Relaxed structures: Pb7S2Se2Te3

One point defect at a time was put into Pb7S2Se2Te3: Se-on-S antisite; Te-on-Se antisite. The perfect cell has 42 atoms. Its lattice was held, and the atoms relaxed.

Pb7S2Se2Te3 (C2/m), relaxed in HSE06:
{"group": "C2/m", "cell": {"a": 7.663, "b": 4.423, "c": 25.438, "beta": 95.77}, "sites": [["Pb", "2a", 0, 0, 0], ["Pb", "4i", 0.0718, 0.5, 0.7156], ["Pb", "4i", 0.1407, 0, 0.4221], ["Pb", "4i", 0.2096, 0.5, 0.1282], ["S", "4i", 0.1451, 0.5, 0.9354], ["Se", "4i", 0.2156, 0, 0.6467], ["Te", "2d", 0, 0.5, 0.5], ["Te", "4i", 0.0688, 0, 0.2064]]}

A neutral Se-on-S antisite in Pb7S2Se2Te3 (C2/m), 42-atom cell, relaxed in HSE06:
42
Lattice="6.6365 -3.8316 -0.0003 6.6359 3.8304 -0.0001 -2.213 1.2777 25.3098" pbc="T T T"
S 2.212 -1.278 1.628
S 6.637 -1.277 1.628
Se 4.424 2.554 1.641
Pb 4.425 -2.508 3.281
Pb 2.172 1.253 3.281
Pb 6.677 1.253 3.28
Te 4.424 0.02 5.254
Te 8.866 -0.011 5.254
Te 6.618 3.82 5.254
Pb 2.212 -1.277 7.215
Pb 6.636 -1.278 7.215
Pb 4.424 2.554 7.232
Se 4.424 -2.549 8.959
Se 2.207 1.274 8.959
Se 6.64 1.274 8.959
Pb 0 0 10.694
Pb 4.424 -0.001 10.694
Pb 8.848 -0.001 10.694
Te 2.212 -1.277 12.66
Te 6.636 -1.278 12.66
Te 4.424 2.554 12.662
Pb 2.212 1.279 14.628
Pb 6.636 1.277 14.627
Pb 11.058 1.275 14.627
Se -0.001 0 16.363
Se 4.424 0 16.363
Se 8.848 -0.001 16.362
Pb 2.211 -1.275 18.101
Pb 6.634 -1.278 18.101
Pb 4.424 2.553 18.101
Te 4.424 -2.554 20.068
Te 2.211 1.277 20.068
Te 6.636 1.277 20.067
Pb -0.002 0.001 22.031
Pb 4.422 0.001 22.031
Pb 8.846 0 22.061
S 6.646 -1.272 23.646
S 8.848 2.542 23.646
S 4.413 2.56 23.646
Pb 4.468 -2.528 25.273
Pb 2.211 1.226 25.273
Pb 6.59 1.303 25.274

A neutral Se-on-S antisite in Pb7S2Se2Te3 (C2/m), 42-atom cell, relaxed in PBEsol:
42
Lattice="6.5619 -3.7885 -0.0004 6.5612 3.7873 -0.0002 -2.1884 1.2635 25.0019" pbc="T T T"
S 2.187 -1.263 1.6
S 6.562 -1.263 1.6
Se 4.374 2.525 1.614
Pb 4.375 -2.472 3.22
Pb 2.141 1.235 3.22
Pb 6.608 1.235 3.22
Te 4.374 0.025 5.179
Te 8.771 -0.014 5.179
Te 6.539 3.775 5.179
Pb 2.187 -1.263 7.12
Pb 6.562 -1.263 7.12
Pb 4.374 2.525 7.148
Se 4.374 -2.519 8.845
Se 2.181 1.259 8.846
Se 6.567 1.259 8.846
Pb -0.001 0 10.557
Pb 4.374 0 10.556
Pb 8.749 -0.001 10.556
Te 2.187 -1.262 12.507
Te 6.561 -1.263 12.506
Te 4.374 2.525 12.509
Pb 4.373 -2.525 14.458
Pb 2.186 1.264 14.458
Pb 6.561 1.262 14.457
Se -0.001 0 16.17
Se 4.374 0 16.17
Se 8.749 -0.001 16.169
Pb 2.186 -1.262 17.885
Pb 6.56 -1.263 17.885
Pb 4.373 2.525 17.885
Te 4.375 -2.524 19.835
Te 2.186 1.261 19.836
Te 6.559 1.263 19.835
Pb -0.002 0.001 21.788
Pb 4.373 0.001 21.788
Pb 8.747 0 21.803
S 6.574 -1.255 23.366
S 4.359 2.533 23.365
S 8.748 2.509 23.366
Pb 4.414 -2.502 24.962
Pb 2.186 1.217 24.962
Pb 6.52 1.286 24.962

A neutral Se-on-S antisite in Pb7S2Se2Te3 (C2/m), 42-atom cell, relaxed in r2SCAN:
42
Lattice="6.6561 -3.8429 -0.0036 6.6516 3.8352 -0.0018 -2.229 1.2869 25.3167" pbc="T T T"
S 2.218 -1.281 1.622
S 6.655 -1.283 1.62
Se 4.434 2.557 1.634
Pb 4.437 -2.514 3.271
Pb 2.176 1.255 3.272
Pb 6.694 1.252 3.27
Te 4.434 0.019 5.248
Te 8.888 -0.014 5.246
Te 6.632 3.826 5.248
Pb 2.216 -1.279 7.213
Pb 6.652 -1.282 7.211
Pb 4.432 2.558 7.231
Se 4.434 -2.554 8.956
Se 2.209 1.277 8.958
Se 6.654 1.275 8.956
Pb -0.004 0.002 10.693
Pb 4.432 0 10.691
Pb 8.868 -0.003 10.689
Te 2.214 -1.278 12.662
Te 6.649 -1.281 12.66
Te 4.429 2.56 12.665
Pb 2.211 1.283 14.634
Pb 6.647 1.279 14.632
Pb 11.082 1.276 14.63
Se -0.007 0.004 16.37
Se 4.429 0.002 16.369
Se 8.866 -0.002 16.366
Pb 2.211 -1.275 18.106
Pb 6.646 -1.279 18.104
Pb 4.427 2.561 18.106
Te 4.429 -2.557 20.076
Te 2.209 1.283 20.078
Te 6.644 1.281 20.076
Pb -0.011 0.006 22.046
Pb 4.425 0.003 22.044
Pb 8.861 0.001 22.068
S 6.656 -1.272 23.655
S 8.861 2.547 23.655
S 4.413 2.569 23.656
Pb 4.47 -2.531 25.276
Pb 2.207 1.234 25.277
Pb 6.599 1.307 25.276

A neutral Te-on-Se antisite in Pb7S2Se2Te3 (C2/m), 42-atom cell, relaxed in HSE06:
42
Lattice="6.6365 -3.8316 -0.0003 6.6359 3.8304 -0.0001 -2.213 1.2777 25.3098" pbc="T T T"
Pb 6.626 -3.826 0.021
Pb 4.434 0.006 0.019
Pb 8.848 -0.012 0.019
S 6.637 -1.282 1.639
S 4.428 2.556 1.639
S 2.209 -1.275 1.651
Pb 4.419 -2.552 3.245
Pb 2.211 1.267 3.245
Pb 6.644 1.283 3.244
Te -0.001 0 5.21
Te 4.425 0 5.216
Te 8.848 -0.001 5.216
Pb 2.214 -1.278 7.175
Pb 6.636 -1.276 7.178
Pb 4.423 2.553 7.178
Se 4.414 -2.549 8.911
Se 2.222 1.284 8.911
Se 6.635 1.264 8.911
Pb 0 0 10.619
Pb 4.424 0 10.652
Pb 8.848 -0.001 10.652
Te 2.176 -1.256 12.604
Te 6.636 -1.319 12.604
Te 4.46 2.574 12.604
Pb 4.352 -2.512 14.566
Pb 6.635 1.194 14.565
Pb 2.283 1.319 14.565
Te 0 0 16.368
Se 4.424 0 16.369
Se 8.848 0 16.369
Pb 2.282 -1.318 18.175
Pb 6.634 -1.195 18.175
Pb 4.352 2.514 18.176
Te 4.462 -2.576 20.135
Te 2.174 1.255 20.137
Te 6.635 1.32 20.137
Pb -0.002 0.001 22.124
Pb 4.422 0.001 22.097
Pb 8.846 0 22.097
S 2.226 -1.285 23.705
S 6.639 -1.255 23.705
S 4.406 2.54 23.705

A neutral Te-on-Se antisite in Pb7S2Se2Te3 (C2/m), 42-atom cell, relaxed in PBEsol:
42
Lattice="6.5619 -3.7885 -0.0004 6.5612 3.7873 -0.0002 -2.1884 1.2635 25.0019" pbc="T T T"
Pb 6.558 -3.786 0.02
Pb 4.378 0.002 0.021
Pb 8.748 -0.005 0.021
S 2.186 -1.262 1.618
S 6.562 -1.265 1.614
S 4.376 2.526 1.614
Pb 4.372 -2.524 3.182
Pb 2.188 1.259 3.183
Pb 6.565 1.263 3.182
Te 0 0 5.134
Te 4.375 0 5.139
Te 8.749 -0.001 5.138
Pb 2.186 -1.262 7.082
Pb 6.562 -1.265 7.082
Pb 4.375 2.526 7.082
Se 4.362 -2.519 8.795
Se 6.561 1.248 8.795
Se 2.199 1.27 8.795
Pb 0 0 10.467
Pb 4.374 -0.001 10.517
Pb 8.749 -0.001 10.517
Te 6.561 -1.31 12.447
Te 2.146 -1.239 12.448
Te 4.415 2.549 12.448
Pb 4.299 -2.482 14.393
Pb 6.56 1.176 14.392
Pb 2.261 1.306 14.393
Te -0.001 0 16.174
Se 4.374 0 16.176
Se 8.748 0 16.176
Pb 2.26 -1.305 17.963
Pb 6.561 -1.178 17.963
Pb 4.299 2.483 17.963
Te 4.415 -2.549 19.907
Te 2.145 1.239 19.908
Te 6.56 1.31 19.907
Pb 4.372 0 21.848
Pb 8.747 0 21.847
Pb -0.002 0.001 21.893
S 2.199 -1.27 23.427
S 6.562 -1.245 23.427
S 4.359 2.516 23.427

A neutral Te-on-Se antisite in Pb7S2Se2Te3 (C2/m), 42-atom cell, relaxed in r2SCAN:
42
Lattice="6.6561 -3.8429 -0.0036 6.6516 3.8352 -0.0018 -2.229 1.2869 25.3167" pbc="T T T"
Pb 6.649 -3.839 0.017
Pb 4.442 0.002 0.019
Pb 8.871 -0.013 0.017
S 2.216 -1.279 1.642
S 6.654 -1.286 1.632
S 4.437 2.558 1.634
Pb 4.433 -2.56 3.233
Pb 2.216 1.272 3.235
Pb 6.658 1.28 3.233
Te -0.002 0.001 5.204
Te 4.435 -0.001 5.208
Te 8.87 -0.005 5.206
Pb 2.217 -1.28 7.172
Pb 6.652 -1.282 7.172
Pb 4.432 2.558 7.174
Se 4.424 -2.554 8.906
Se 2.225 1.287 8.908
Se 6.649 1.265 8.906
Pb -0.003 0.002 10.615
Pb 4.432 0 10.647
Pb 8.868 -0.003 10.645
Te 2.178 -1.258 12.603
Te 6.65 -1.321 12.601
Te 4.465 2.58 12.603
Pb 4.358 -2.516 14.569
Pb 6.647 1.195 14.568
Pb 2.284 1.324 14.569
Te -0.007 0.004 16.376
Se 4.429 0.001 16.374
Se 8.865 -0.001 16.373
Pb 2.283 -1.318 18.183
Pb 6.646 -1.196 18.182
Pb 4.354 2.52 18.184
Te 4.465 -2.578 20.147
Te 6.644 1.323 20.148
Te 2.172 1.262 20.15
Pb -0.011 0.006 22.142
Pb 4.425 0.004 22.111
Pb 8.861 0.001 22.11
S 2.223 -1.283 23.718
S 6.647 -1.258 23.715
S 4.409 2.551 23.717
